Relaxed structures: TiO2

In TiO2, one Ti atom in 8 was replaced by Mn or Sn. All runs used one cell of 24 atoms, in which the atoms and the lattice relaxed.

Mn substituting for Ti in TiO2 (P21/c), 1 in 8, spin-polarized, relaxed in HSE06:
24
Lattice="3.9995 -0.0553 5.0709 -4.8597 4.8365 -0.0658 -4.73 -4.7091 -0.0592" pbc="T T T"
O -4.565 -1.048 0.165
O -4.659 3.806 0.193
O -2.828 1.527 0.627
O -2.851 -3.327 0.668
Ti -5.965 -2.104 0.97
Ti -6.108 2.703 0.987
Ti -3.922 0.3 1.397
Mn 0.937 0.067 1.691
O -2.382 -0.899 1.815
O -7.147 -0.843 1.762
O -0.56 1.172 2.183
O -5.398 1.264 2.151
O -4.979 -1.182 2.685
O -0.127 -1.216 2.727
O -3.197 0.937 3.145
O 1.578 0.843 3.229
Ti -1.647 -0.2 3.545
Ti -6.406 -0.142 3.538
Ti 0.432 2.163 3.923
Ti 0.503 -2.683 3.993
O -2.792 -1.409 4.307
O -2.843 3.311 4.338
O -1.107 -3.43 4.608
O -1.049 1.256 4.703

Mn substituting for Ti in TiO2 (P21/c), 1 in 8, spin-polarized, relaxed in PBEsol:
24
Lattice="3.9642 -0.0632 5.0028 -4.8413 4.8668 -0.0529 -4.7168 -4.7432 -0.0291" pbc="T T T"
O -4.521 -1.059 0.12
O -4.602 3.822 0.154
O -2.855 -3.316 0.721
O -2.833 1.585 0.676
Ti -5.93 -2.117 0.989
Ti -6.08 2.727 1.001
Ti -3.941 0.316 1.383
O -7.117 -0.805 1.729
Mn 0.935 0.082 1.659
O -2.375 -0.858 1.753
O -0.586 1.178 2.229
O -5.42 1.276 2.223
O -4.956 -1.201 2.623
O -0.129 -1.248 2.643
O 1.54 0.806 3.24
O -3.218 0.899 3.164
Ti -6.389 -0.155 3.533
Ti -1.643 -0.216 3.514
Ti 0.453 -2.713 3.946
Ti 0.387 2.168 3.885
O -2.79 -1.47 4.229
O -2.829 3.28 4.25
O -1.146 -3.485 4.647
O -1.084 1.23 4.741

Mn substituting for Ti in TiO2 (P21/c), 1 in 8, spin-polarized, relaxed in r2SCAN:
24
Lattice="4.007 -0.057 5.084 -4.8692 4.8568 -0.0671 -4.7409 -4.7306 -0.0565" pbc="T T T"
O -4.564 -1.055 0.152
O -4.654 3.821 0.183
O -2.833 1.539 0.636
O -2.858 -3.34 0.677
Ti -5.972 -2.117 0.979
Ti -6.117 2.713 0.994
Ti -3.937 0.301 1.394
Mn 0.942 0.069 1.689
O -2.391 -0.898 1.811
O -7.162 -0.844 1.759
O -0.569 1.173 2.2
O -5.422 1.266 2.172
O -4.985 -1.189 2.682
O -0.126 -1.228 2.723
O 1.578 0.842 3.246
O -3.205 0.938 3.158
Ti -1.647 -0.2 3.556
Ti -6.418 -0.143 3.551
Ti 0.429 2.174 3.933
Ti 0.497 -2.694 4.001
O -2.8 -1.42 4.312
O -2.847 3.319 4.34
O -1.118 -3.451 4.64
O -1.059 1.256 4.735

Sn substituting for Ti in TiO2 (P21/c), 1 in 8, relaxed in HSE06:
24
Lattice="3.9923 0.0256 5.061 -4.8481 4.8552 0.0119 -4.8503 -4.8573 -0.0368" pbc="T T T"
O -4.664 -1.181 0.25
O -4.699 3.63 0.218
O -2.815 -3.307 0.604
O -2.846 1.541 0.704
Ti -1.379 -2.173 1.049
Ti -6.103 -2.161 1.065
Ti -4.008 0.284 1.412
Sn 0.833 0.176 1.498
O -7.217 -0.932 1.846
O -2.443 -0.891 1.821
O -5.462 1.272 2.237
O -0.673 1.289 2.301
O -5.048 -1.224 2.776
O -0.247 -1.223 2.789
O -3.268 0.921 3.2
O 1.618 0.962 3.27
Ti -6.512 -0.248 3.613
Ti -1.733 -0.24 3.627
Ti -4.406 2.173 3.929
Ti 0.433 2.189 3.999
O -2.876 3.368 4.344
O -2.884 -1.47 4.37
O -1.048 -3.645 4.727
O -1.028 1.172 4.786

Sn substituting for Ti in TiO2 (P21/c), 1 in 8, relaxed in PBEsol:
24
Lattice="3.9724 0.0143 5.0058 -4.8299 4.8869 0.0056 -4.8324 -4.8893 -0.0204" pbc="T T T"
O -4.64 3.654 0.143
O -4.607 -1.182 0.174
O -2.833 -3.262 0.663
O -2.859 1.599 0.755
Ti -1.336 -2.193 1.042
Ti -6.055 -2.179 1.057
Ti -4.001 0.28 1.409
Sn 0.815 0.187 1.48
O -7.151 -0.882 1.773
O -2.408 -0.843 1.751
O -5.48 1.268 2.293
O -0.705 1.295 2.354
O -4.997 -1.257 2.678
O -0.236 -1.264 2.687
O -3.29 0.868 3.231
O 1.587 0.907 3.294
Ti -6.477 -0.255 3.568
Ti -1.724 -0.254 3.588
Ti 0.412 -2.701 3.894
Ti 0.398 2.193 3.963
O -2.841 3.332 4.233
O -2.856 -1.545 4.28
O -1.089 -3.683 4.765
O -1.077 1.175 4.813

Sn substituting for Ti in TiO2 (P21/c), 1 in 8, relaxed in r2SCAN:
24
Lattice="3.9995 0.0212 5.0645 -4.852 4.8783 0.0038 -4.855 -4.8811 -0.0355" pbc="T T T"
O -4.646 -1.189 0.216
O -4.681 3.645 0.185
O -2.827 -3.303 0.628
O -2.854 1.561 0.72
Ti -6.098 -2.176 1.06
Ti -1.361 -2.192 1.051
Ti -4.012 0.278 1.412
Sn 0.828 0.179 1.497
O -7.211 -0.918 1.817
O -2.434 -0.878 1.8
O -5.484 1.271 2.264
O -0.686 1.293 2.329
O -5.034 -1.237 2.743
O -0.234 -1.238 2.758
O -3.28 0.908 3.22
O 1.612 0.946 3.287
Ti -6.512 -0.249 3.603
Ti -1.73 -0.242 3.624
Ti -4.419 2.188 3.931
Ti 0.424 2.199 3.999
O -2.875 -1.5 4.349
O -2.866 3.366 4.317
O -1.063 -3.671 4.767
O -1.049 1.178 4.815
